AcCuSO6 (P312)

This crystal was built from AcCuTeO6 (P312) by replacing Te by S.

The geometry is from HSE06 (our DFT code, 590 eV cutoff) under symmetry constraints. Single-point runs followed with AM05+U (VASP; U = 5.2 eV on Cu d). Values from r2SCAN (our DFT code) follow a separate relaxation.

Computing times, on virtual CPUs of a shared Intel Xeon server
Method | k-points | One run
HSE06 (our DFT code) | 3×3×3 | 5.7 min on 1 CPU
r2SCAN (our DFT code) | 6×6×5 | 3.6 min on 2 CPUs
AM05+U (VASP) | 6×6×5 | not given
r2SCAN+rVV10 (our DFT code) | 6×6×5 | 2.5 min on 1 CPU
r2SCANh (VASP) | 3×3×3 | not given
One run is the wall time to compute the 9-atom cell from scratch, at fixed geometry with those k-points, plus any analysis of its bands, orbitals and charges, which differs between methods. Semilocal runs correct the energies, forces and stresses of HSE06 (our DFT code) and r2SCANh (VASP) for a coarse k-mesh, and a single run's time leaves them out.

Spin-orbit coupling is left out of the properties listed below, though the crystal holds Ac. The formation energy's elemental references include the S8 molecule. The HSE06 k-mesh is coarse, which can put its gap about 0.05 eV off. Bulk AcCuSO6 was computed with parallel spins. At its relaxed geometry under PBEsol, the lower of two antiparallel starts ends within 15 meV per magnetic atom, so the true order is left open.

The crystal is trigonal (P312). Its primitive cell in JSON:
{"lattice_angstrom": [[2.4468, 0.0, 4.2379], [2.4468, 0.0, -4.2379], [0.0, 5.2282, 0.0]], "species": ["O", "O", "O", "O", "O", "O", "Cu", "S", "Ac"], "fractional": [[0.3793, 0.0713, 0.8152], [0.9287, 0.308, 0.8152], [0.692, 0.6207, 0.8152], [0.9287, 0.6207, 0.1848], [0.692, 0.0713, 0.1848], [0.3793, 0.308, 0.1848], [0.0, 0.0, 0.0], [0.6667, 0.3333, 0.0], [0.3333, 0.6667, 0.5]]}

Method | Band gap (eV) | Formation energy (eV/atom) | Spin moment per atom (μB) | Volume per atom (Å³)
HSE06 | 2.47 | −1.525 | 0.22 | 12.05
r2SCAN | 0.99 | −1.680 | 0.22 | 12.19
AM05+U | 0.72 | n/a | 0.22 | n/a

At 0 K, HSE06 finds no imaginary vibration at the zone centre, though the machine-learned potential SevenNet-l3i5+D3(BJ) finds it unstable, with imaginary vibration in a supercell of 72 atoms (down to 61i cm⁻¹).